Relaxed structures: RhPt2Ga2

One point defect at a time was put into RhPt2Ga2: Rh-on-Ga antisite; Ga-on-Pt antisite. The perfect cell has 45 atoms. Its lattice was held, and the atoms relaxed.

A neutral Rh-on-Ga antisite in RhPt2Ga2 (P-3m1), 45-atom cell, relaxed in r2SCAN:
{"group": "R3m", "cell": {"a": 12.414, "c": 15.601}, "sites": [["Ga", "3a", 0, 0, 0.1693], ["Ga", "3a", 0, 0, 0.8369], ["Ga", "9b", 0.1087, 0.2175, 0.3853], ["Ga", "9b", 0.1104, 0.2208, 0.0487], ["Ga", "9b", 0.1105, 0.221, 0.7164], ["Ga", "18c", 0.0013, 0.3339, 0.8401], ["Pt", "3a", 0, 0, 0.3291], ["Pt", "3a", 0, 0, 0.6662], ["Pt", "3a", 0, 0, 0.9992], ["Pt", "9b", 0.107, 0.5535, 0.2226], ["Pt", "9b", 0.1105, 0.2211, 0.2218], ["Pt", "9b", 0.1106, 0.2213, 0.8876], ["Pt", "18c", 0.0004, 0.3341, 0.0016], ["Rh", "3a", 0, 0, 0.4996], ["Rh", "9b", 0.2199, 0.4397, 0.1123], ["Rh", "9b", 0.2217, 0.4435, 0.4446], ["Rh", "9b", 0.2219, 0.4437, 0.7772]]}

A neutral Rh-on-Ga antisite in RhPt2Ga2 (P-3m1), 45-atom cell, relaxed in PBEsol:
{"group": "R3m", "cell": {"a": 12.361, "c": 15.55}, "sites": [["Ga", "3a", 0, 0, 0.1687], ["Ga", "3a", 0, 0, 0.8362], ["Ga", "9b", 0.1087, 0.2175, 0.3859], ["Ga", "9b", 0.1104, 0.2208, 0.0494], ["Ga", "9b", 0.1105, 0.2209, 0.717], ["Ga", "18c", 0.0012, 0.3337, 0.8395], ["Pt", "3a", 0, 0, 0.3287], ["Pt", "3a", 0, 0, 0.6651], ["Pt", "3a", 0, 0, 0.9986], ["Pt", "9b", 0.1076, 0.5538, 0.2231], ["Pt", "9b", 0.1106, 0.2212, 0.2224], ["Pt", "9b", 0.1106, 0.2212, 0.8883], ["Pt", "18c", 0.0004, 0.3329, 0.3344], ["Rh", "3a", 0, 0, 0.499], ["Rh", "9b", 0.2199, 0.4397, 0.1124], ["Rh", "9b", 0.2217, 0.4435, 0.4446], ["Rh", "9b", 0.2218, 0.4437, 0.7773]]}

A neutral Rh-on-Ga antisite in RhPt2Ga2 (P-3m1), 45-atom cell, relaxed in r2SCAN+SOC:
{"group": "R3m", "cell": {"a": 12.411, "c": 15.585}, "sites": [["Ga", "3a", 0, 0, 0.1702], ["Ga", "3a", 0, 0, 0.5027], ["Ga", "9b", 0.1088, 0.2176, 0.7187], ["Ga", "9b", 0.1103, 0.2207, 0.3821], ["Ga", "9b", 0.1105, 0.221, 0.0499], ["Ga", "18c", 0.0013, 0.3339, 0.1733], ["Pt", "3a", 0, 0, 0.3323], ["Pt", "3a", 0, 0, 0.6625], ["Pt", "3a", 0, 0, 0.9996], ["Pt", "9b", 0.107, 0.5535, 0.556], ["Pt", "9b", 0.1106, 0.2212, 0.5553], ["Pt", "9b", 0.1107, 0.2214, 0.2211], ["Pt", "18c", 0.0004, 0.3341, 0.3348], ["Rh", "3a", 0, 0, 0.8332], ["Rh", "9b", 0.2198, 0.4396, 0.4454], ["Rh", "9b", 0.2217, 0.4435, 0.778], ["Rh", "9b", 0.2219, 0.4438, 0.1105]]}

A neutral Ga-on-Pt antisite in RhPt2Ga2 (P-3m1), 45-atom cell, relaxed in r2SCAN:
{"group": "R3m", "cell": {"a": 12.414, "c": 15.601}, "sites": [["Ga", "3a", 0, 0, 0.175], ["Ga", "3a", 0, 0, 0.4991], ["Ga", "3a", 0, 0, 0.6628], ["Ga", "3a", 0, 0, 0.8467], ["Ga", "9b", 0.1012, 0.5506, 0.3849], ["Ga", "9b", 0.1103, 0.5551, 0.0497], ["Ga", "9b", 0.1107, 0.5553, 0.7165], ["Ga", "18c", 0.0003, 0.3347, 0.1721], ["Pt", "3a", 0, 0, 0.0045], ["Pt", "3a", 0, 0, 0.334], ["Pt", "9b", 0.1097, 0.2195, 0.5564], ["Pt", "9b", 0.1097, 0.5549, 0.8881], ["Pt", "9b", 0.11, 0.555, 0.5545], ["Pt", "18c", 0.0008, 0.334, 0.0006], ["Rh", "9b", 0.2121, 0.106, 0.7727], ["Rh", "9b", 0.2194, 0.1097, 0.1129], ["Rh", "9b", 0.2218, 0.1109, 0.4448]]}

A neutral Ga-on-Pt antisite in RhPt2Ga2 (P-3m1), 45-atom cell, relaxed in PBEsol:
{"group": "R3m", "cell": {"a": 12.361, "c": 15.55}, "sites": [["Ga", "3a", 0, 0, 0.174], ["Ga", "3a", 0, 0, 0.4981], ["Ga", "3a", 0, 0, 0.6612], ["Ga", "3a", 0, 0, 0.8452], ["Ga", "9b", 0.1021, 0.5511, 0.3856], ["Ga", "9b", 0.1103, 0.5552, 0.0502], ["Ga", "9b", 0.1108, 0.5554, 0.7171], ["Ga", "18c", 0.0002, 0.3347, 0.1716], ["Pt", "3a", 0, 0, 0.0036], ["Pt", "3a", 0, 0, 0.3331], ["Pt", "9b", 0.1096, 0.2191, 0.557], ["Pt", "9b", 0.1098, 0.5549, 0.8886], ["Pt", "9b", 0.1101, 0.5551, 0.5551], ["Pt", "18c", 0.0006, 0.3339, 0.0001], ["Rh", "9b", 0.2135, 0.1067, 0.7733], ["Rh", "9b", 0.2195, 0.1097, 0.113], ["Rh", "9b", 0.2219, 0.111, 0.4448]]}

A neutral Ga-on-Pt antisite in RhPt2Ga2 (P-3m1), 45-atom cell, relaxed in r2SCAN+SOC:
{"group": "R3m", "cell": {"a": 12.411, "c": 15.585}, "sites": [["Ga", "3a", 0, 0, 0.1798], ["Ga", "3a", 0, 0, 0.5081], ["Ga", "3a", 0, 0, 0.8324], ["Ga", "3a", 0, 0, 0.9958], ["Ga", "9b", 0.1015, 0.5508, 0.7183], ["Ga", "9b", 0.1102, 0.5551, 0.3831], ["Ga", "9b", 0.1107, 0.5553, 0.0499], ["Ga", "18c", 0.0002, 0.3346, 0.5054], ["Pt", "3a", 0, 0, 0.3377], ["Pt", "3a", 0, 0, 0.6672], ["Pt", "9b", 0.1098, 0.2195, 0.8897], ["Pt", "9b", 0.1098, 0.5549, 0.2216], ["Pt", "9b", 0.1101, 0.555, 0.8879], ["Pt", "18c", 0.0007, 0.334, 0.3338], ["Rh", "9b", 0.2124, 0.1062, 0.1063], ["Rh", "9b", 0.2194, 0.1097, 0.4463], ["Rh", "9b", 0.2219, 0.1109, 0.7782]]}
